Relaxed structures: SiO2

In SiO2, one O atom in 16 (site 2 of 5) was replaced by H, N or F. All runs used one cell of 24 atoms, in which the atoms and the lattice relaxed.

SiO2 (Cmc21), relaxed in HSE06:
{"group": "Cmc2_1", "cell": {"a": 8.618, "b": 10.313, "c": 8.857}, "sites": [["O", "4a", 0, 0.0661, 0.979], ["O", "4a", 0, 0.3636, 0.7822], ["O", "8b", 0.2155, 0.122, 0.1772], ["O", "8b", 0.2161, 0.4799, 0.9416], ["O", "8b", 0.2258, 0.2276, 0.9069], ["Si", "8b", 0.1812, 0.3627, 0.8268], ["Si", "8b", 0.1812, 0.0994, 0.0009]]}

SiO2 (Cmc21), relaxed in PBEsol:
{"group": "Cmc2_1", "cell": {"a": 8.528, "b": 10.359, "c": 8.846}, "sites": [["O", "4a", 0, 0.0664, 0.9694], ["O", "4a", 0, 0.3573, 0.778], ["O", "8b", 0.2088, 0.1199, 0.1795], ["O", "8b", 0.2096, 0.4812, 0.9431], ["O", "8b", 0.2331, 0.2292, 0.91], ["Si", "8b", 0.1828, 0.0998, 0.0002], ["Si", "8b", 0.1828, 0.3623, 0.8275]]}

SiO2 (Cmc21), relaxed in r2SCAN:
{"group": "Cmc2_1", "cell": {"a": 8.478, "b": 10.31, "c": 8.796}, "sites": [["O", "4a", 0, 0.0643, 0.9693], ["O", "4a", 0, 0.3546, 0.7784], ["O", "8b", 0.2087, 0.1196, 0.1795], ["O", "8b", 0.2095, 0.4774, 0.9454], ["O", "8b", 0.2337, 0.2255, 0.9075], ["Si", "8b", 0.1832, 0.0972, 0.0002], ["Si", "8b", 0.1832, 0.3598, 0.8275]]}

SiO2 (Cmc21), relaxed in r2SCANh:
{"group": "Cmc2_1", "cell": {"a": 8.492, "b": 10.275, "c": 8.781}, "sites": [["O", "4a", 0, 0.0625, 0.972], ["O", "4a", 0, 0.3547, 0.7795], ["O", "8b", 0.2104, 0.1201, 0.1789], ["O", "8b", 0.2113, 0.4745, 0.9468], ["O", "8b", 0.2322, 0.2225, 0.9049], ["Si", "8b", 0.1829, 0.0954, 0.0004], ["Si", "8b", 0.1829, 0.3582, 0.8273]]}

H substituting for O (site 2 of 5) in SiO2 (Cmc21), 1 in 16, spin-polarized, relaxed in HSE06:
24
Lattice="4.4775 -5.1082 0.0178 4.4775 5.1082 -0.0178 0 -0.0305 8.7905" pbc="T T T"
Si 1.536 -1.138 0.039
Si 7.419 -1.138 0.039
O 4.478 4.361 0.33
O 2.647 2.453 0.48
O 6.308 2.453 0.48
O 2.503 -0.14 0.843
O 6.452 -0.14 0.843
Si 2.917 1.256 1.526
Si 6.038 1.256 1.526
O 4.478 1.199 1.923
O 2.044 1.518 2.849
O 6.911 1.518 2.849
Si 1.597 1.149 4.35
Si 7.358 1.149 4.35
O 4.478 -4.115 4.416
O 2.293 -0.237 4.781
O 6.662 -0.237 4.781
O 2.061 2.316 5.362
O 6.894 2.316 5.362
Si 2.721 -1.295 5.933
Si 6.234 -1.295 5.933
H 4.478 -1.19 6.152
O 1.805 -1.04 7.247
O 7.15 -1.04 7.247

H substituting for O (site 2 of 5) in SiO2 (Cmc21), 1 in 16, spin-polarized, relaxed in PBEsol:
24
Lattice="4.4612 -5.1038 0.0123 4.4612 5.1038 -0.0123 0 -0.021 8.7657" pbc="T T T"
Si 1.534 -1.125 0.039
Si 7.389 -1.125 0.039
O 2.632 2.438 0.438
O 6.29 2.438 0.438
O 4.461 4.384 0.378
O 2.533 -0.159 0.86
O 6.39 -0.159 0.86
Si 2.903 1.267 1.527
Si 6.019 1.267 1.527
O 4.461 1.246 1.97
O 1.99 1.549 2.826
O 6.933 1.549 2.826
Si 1.602 1.148 4.346
Si 7.32 1.148 4.346
O 4.461 -4.079 4.476
O 2.298 -0.268 4.712
O 6.624 -0.268 4.712
O 2.132 2.285 5.378
O 6.79 2.285 5.378
Si 2.697 -1.309 5.906
Si 6.226 -1.309 5.906
H 4.461 -1.233 6.115
O 1.774 -0.977 7.213
O 7.148 -0.977 7.213

H substituting for O (site 2 of 5) in SiO2 (Cmc21), 1 in 16, spin-polarized, relaxed in r2SCAN:
24
Lattice="4.4538 -5.0787 0.0171 4.4538 5.0787 -0.0171 0 -0.0293 8.7043" pbc="T T T"
Si 1.524 -1.118 0.039
Si 7.384 -1.118 0.039
O 2.645 2.424 0.424
O 6.263 2.424 0.424
O 4.454 4.363 0.385
O 2.53 -0.162 0.852
O 6.378 -0.162 0.852
Si 2.902 1.258 1.512
Si 6.005 1.258 1.512
O 4.454 1.238 1.955
O 1.987 1.541 2.804
O 6.921 1.541 2.804
Si 1.594 1.13 4.311
Si 7.314 1.13 4.311
O 4.454 -4.113 4.432
O 2.314 -0.265 4.678
O 6.594 -0.265 4.678
O 2.088 2.273 5.342
O 6.82 2.273 5.342
Si 2.695 -1.298 5.874
Si 6.212 -1.298 5.874
H 4.454 -1.212 6.106
O 1.748 -0.975 7.156
O 7.159 -0.975 7.156

H substituting for O (site 2 of 5) in SiO2 (Cmc21), 1 in 16, spin-polarized, relaxed in r2SCAN+D3(BJ)-ATM:
24
Lattice="4.4308 -5.0454 0.0181 4.4308 5.0454 -0.0181 0 -0.0312 8.6264" pbc="T T T"
Si 1.514 -1.1 0.038
Si 7.348 -1.1 0.038
O 2.644 2.397 0.385
O 6.217 2.397 0.385
O 4.431 4.36 0.413
O 2.543 -0.178 0.858
O 6.319 -0.178 0.858
Si 2.889 1.256 1.5
Si 5.972 1.256 1.5
O 4.431 1.258 1.975
O 1.946 1.557 2.768
O 6.915 1.557 2.768
Si 1.588 1.108 4.272
Si 7.274 1.108 4.272
O 4.431 -4.13 4.421
O 2.334 -0.284 4.597
O 6.527 -0.284 4.597
O 2.085 2.235 5.317
O 6.777 2.235 5.317
Si 2.682 -1.295 5.822
Si 6.18 -1.295 5.822
H 4.431 -1.213 6.073
O 1.715 -0.93 7.078
O 7.147 -0.93 7.078

H substituting for O (site 2 of 5) in SiO2 (Cmc21), 1 in 16, spin-polarized, relaxed in r2SCANh:
24
Lattice="4.467 -5.069 0.0195 4.467 5.069 -0.0195 0 -0.0335 8.7068" pbc="T T T"
Si 1.525 -1.12 0.039
Si 7.409 -1.12 0.039
O 2.659 2.42 0.436
O 6.275 2.42 0.436
O 4.467 4.348 0.364
O 2.517 -0.158 0.853
O 6.417 -0.158 0.853
Si 2.915 1.249 1.513
Si 6.019 1.249 1.513
O 4.467 1.21 1.934
O 2.021 1.538 2.814
O 6.913 1.538 2.814
Si 1.592 1.127 4.307
Si 7.342 1.127 4.307
O 4.467 -4.114 4.387
O 2.304 -0.262 4.693
O 6.63 -0.262 4.693
O 2.053 2.271 5.344
O 6.881 2.271 5.344
Si 2.71 -1.289 5.88
Si 6.223 -1.289 5.88
H 4.467 -1.182 6.111
O 1.766 -0.991 7.165
O 7.168 -0.991 7.165

N substituting for O (site 2 of 5) in SiO2 (Cmc21), 1 in 16, spin-polarized, relaxed in HSE06:
24
Lattice="4.3766 -5.1256 0.0109 4.3766 5.1256 -0.0109 0 -0.0185 8.7588" pbc="T T T"
O 4.377 4.57 0.22
O 2.479 0.281 0.465
O 6.275 0.281 0.465
O 1.927 -2.252 0.839
O 6.826 -2.252 0.839
Si 2.813 1.461 1.506
Si 5.94 1.461 1.506
O 4.377 1.411 1.889
O 1.93 1.301 2.836
O 6.823 1.301 2.836
Si 1.57 0.936 4.356
Si 7.183 0.936 4.356
O 4.377 -4.526 4.473
O 2.427 -0.35 4.804
O 6.326 -0.35 4.804
O 1.938 2.174 5.324
O 6.815 2.174 5.324
Si 2.739 -1.478 5.916
Si 6.014 -1.478 5.916
N 4.377 -1.459 6.382
O 1.773 -1.218 7.177
O 6.98 -1.218 7.177
Si 1.548 -0.957 8.748
Si 7.206 -0.957 8.748

N substituting for O (site 2 of 5) in SiO2 (Cmc21), 1 in 16, spin-polarized, relaxed in PBEsol:
24
Lattice="4.3347 -5.1499 0.0072 4.3347 5.1499 -0.0072 0 -0.0122 8.7525" pbc="T T T"
O 4.335 4.588 0.288
O 2.515 0.236 0.489
O 6.155 0.236 0.489
O 1.947 -2.307 0.769
O 6.722 -2.307 0.769
Si 2.777 1.464 1.506
Si 5.892 1.464 1.506
O 4.335 1.474 1.952
O 1.848 1.324 2.819
O 6.821 1.324 2.819
Si 1.567 0.952 4.362
Si 7.102 0.952 4.362
O 4.335 -4.553 4.552
O 2.459 -0.336 4.769
O 6.21 -0.336 4.769
O 1.973 2.204 5.315
O 6.696 2.204 5.315
Si 2.716 -1.471 5.905
Si 5.953 -1.471 5.905
N 4.335 -1.538 6.415
O 1.719 -1.154 7.143
O 6.951 -1.154 7.143
Si 1.544 -0.964 8.74
Si 7.125 -0.964 8.74

N substituting for O (site 2 of 5) in SiO2 (Cmc21), 1 in 16, spin-polarized, relaxed in r2SCAN:
24
Lattice="4.3902 -5.0059 0.0109 4.3902 5.0059 -0.0109 0 -0.0185 8.5833" pbc="T T T"
O 4.39 4.711 0.137
O 2.501 0.491 0.317
O 6.279 0.491 0.317
O 1.864 -1.968 0.978
O 6.916 -1.968 0.978
Si 2.838 1.548 1.49
Si 5.943 1.548 1.49
O 4.39 1.418 1.908
O 1.91 1.259 2.77
O 6.87 1.259 2.77
O 4.39 -4.644 4.332
Si 1.561 0.755 4.253
Si 7.219 0.755 4.253
O 2.458 -0.537 4.604
O 6.322 -0.537 4.604
O 1.889 1.917 5.329
O 6.891 1.917 5.329
Si 2.768 -1.568 5.814
Si 6.012 -1.568 5.814
N 4.39 -1.505 6.317
O 1.763 -1.22 7.025
O 7.017 -1.22 7.025
Si 1.538 -0.77 8.554
Si 7.243 -0.77 8.554

N substituting for O (site 2 of 5) in SiO2 (Cmc21), 1 in 16, spin-polarized, relaxed in r2SCAN+D3(BJ)-ATM:
24
Lattice="4.3975 -4.8976 0.009 4.3975 4.8976 -0.009 0 -0.0151 8.4266" pbc="T T T"
O 4.398 4.792 0.058
O 2.522 0.6 0.24
O 6.273 0.6 0.24
O 1.784 -1.788 1.046
O 7.012 -1.788 1.046
Si 2.862 1.581 1.48
Si 5.933 1.581 1.48
O 4.398 1.378 1.93
O 1.891 1.245 2.713
O 6.904 1.245 2.713
O 4.398 -4.703 4.197
Si 1.549 0.64 4.16
Si 7.246 0.64 4.16
O 2.486 -0.639 4.456
O 6.309 -0.639 4.456
O 1.832 1.749 5.305
O 6.964 1.749 5.305
Si 2.791 -1.603 5.723
Si 6.004 -1.603 5.723
N 4.398 -1.491 6.263
O 1.752 -1.212 6.89
O 7.043 -1.212 6.89
Si 1.522 -0.645 8.378
Si 7.273 -0.645 8.378

N substituting for O (site 2 of 5) in SiO2 (Cmc21), 1 in 16, spin-polarized, relaxed in r2SCANh:
24
Lattice="4.3753 -5.0287 0.0113 4.3753 5.0287 -0.0113 0 -0.0191 8.6099" pbc="T T T"
O 4.375 4.669 0.163
O 2.487 0.452 0.344
O 6.263 0.452 0.344
O 1.886 -2.024 0.95
O 6.865 -2.024 0.95
Si 2.821 1.533 1.489
Si 5.929 1.533 1.489
O 4.375 1.43 1.892
O 1.912 1.261 2.781
O 6.839 1.261 2.781
Si 1.562 0.792 4.271
Si 7.189 0.792 4.271
O 4.375 -4.607 4.364
O 2.443 -0.501 4.642
O 6.308 -0.501 4.642
O 1.905 1.969 5.32
O 6.846 1.969 5.32
Si 2.749 -1.553 5.827
Si 6.002 -1.553 5.827
N 4.375 -1.501 6.317
O 1.76 -1.22 7.051
O 6.99 -1.22 7.051
Si 1.538 -0.81 8.587
Si 7.212 -0.81 8.587

F substituting for O (site 2 of 5) in SiO2 (Cmc21), 1 in 16, spin-polarized, relaxed in HSE06:
24
Lattice="4.6324 -5.0243 0.0634 4.6324 5.0243 -0.0634 0 -0.1106 8.7669" pbc="T T T"
Si 1.531 -1.178 0.076
Si 7.734 -1.178 0.076
O 4.632 4.269 0.308
O 2.855 2.312 0.435
O 6.41 2.312 0.435
O 2.511 -0.238 0.928
O 6.754 -0.238 0.928
Si 3.069 1.145 1.526
Si 6.196 1.145 1.526
O 4.632 0.973 1.866
O 2.285 1.532 2.874
O 6.98 1.532 2.874
O 4.632 -4.022 4.09
Si 1.582 1.139 4.264
Si 7.683 1.139 4.264
O 2.169 -0.274 4.779
O 7.095 -0.274 4.779
O 2.748 -2.745 5.427
O 6.516 -2.745 5.427
Si 2.756 -1.218 5.951
Si 6.509 -1.218 5.951
F 4.632 -0.918 6.146
O 1.819 -1.129 7.265
O 7.445 -1.129 7.265

F substituting for O (site 2 of 5) in SiO2 (Cmc21), 1 in 16, spin-polarized, relaxed in r2SCAN:
24
Lattice="4.6439 -4.9615 0.1029 4.6439 4.9615 -0.1029 0 -0.1799 8.6312" pbc="T T T"
Si 1.51 -1.181 0.084
Si 7.777 -1.181 0.084
O 2.908 2.224 0.342
O 6.38 2.224 0.342
O 4.644 4.227 0.352
O 2.551 -0.302 0.934
O 6.737 -0.302 0.934
Si 3.09 1.106 1.492
Si 6.198 1.106 1.492
O 4.644 0.953 1.889
O 2.259 1.55 2.799
O 7.029 1.55 2.799
O 4.644 -4.156 4.02
Si 1.565 1.079 4.173
Si 7.723 1.079 4.173
O 2.265 -0.291 4.669
O 7.023 -0.291 4.669
O 2.895 -2.733 5.392
O 6.392 -2.733 5.392
Si 2.788 -1.203 5.897
Si 6.5 -1.203 5.897
F 4.644 -0.848 6.151
O 1.732 -1.153 7.129
O 7.556 -1.153 7.129

F substituting for O (site 2 of 5) in SiO2 (Cmc21), 1 in 16, spin-polarized, relaxed in r2SCAN+D3(BJ)-ATM:
24
Lattice="4.6395 -4.9066 0.1209 4.6395 4.9066 -0.1209 0 -0.2113 8.5305" pbc="T T T"
Si 1.498 -1.179 0.087
Si 7.781 -1.179 0.087
O 2.94 2.158 0.284
O 6.339 2.158 0.284
O 4.639 4.191 0.366
O 2.567 -0.347 0.948
O 6.712 -0.347 0.948
Si 3.095 1.078 1.474
Si 6.184 1.078 1.474
O 4.639 0.937 1.911
O 2.233 1.563 2.746
O 7.046 1.563 2.746
O 4.639 -4.198 3.967
Si 1.55 1.048 4.11
Si 7.729 1.048 4.11
O 2.307 -0.298 4.589
O 6.972 -0.298 4.589
O 2.963 -2.716 5.36
O 6.316 -2.716 5.36
Si 2.805 -1.185 5.844
Si 6.474 -1.185 5.844
F 4.639 -0.794 6.13
O 1.702 -1.146 7.034
O 7.577 -1.146 7.034

F substituting for O (site 2 of 5) in SiO2 (Cmc21), 1 in 16, spin-polarized, relaxed in r2SCANh:
24
Lattice="4.6357 -4.964 0.0975 4.6357 4.964 -0.0975 0 -0.1704 8.6406" pbc="T T T"
Si 1.512 -1.18 0.082
Si 7.759 -1.18 0.082
O 4.636 4.225 0.336
O 2.897 2.236 0.361
O 6.375 2.236 0.361
O 2.538 -0.289 0.93
O 6.733 -0.289 0.93
Si 3.083 1.109 1.496
Si 6.189 1.109 1.496
O 4.636 0.951 1.88
O 2.262 1.54 2.809
O 7.009 1.54 2.809
O 4.636 -4.136 4.022
Si 1.563 1.087 4.181
Si 7.708 1.087 4.181
O 2.248 -0.283 4.688
O 7.024 -0.283 4.688
O 2.881 -2.726 5.385
O 6.391 -2.726 5.385
Si 2.784 -1.203 5.899
Si 6.488 -1.203 5.899
F 4.636 -0.855 6.137
O 1.748 -1.156 7.141
O 7.523 -1.156 7.141
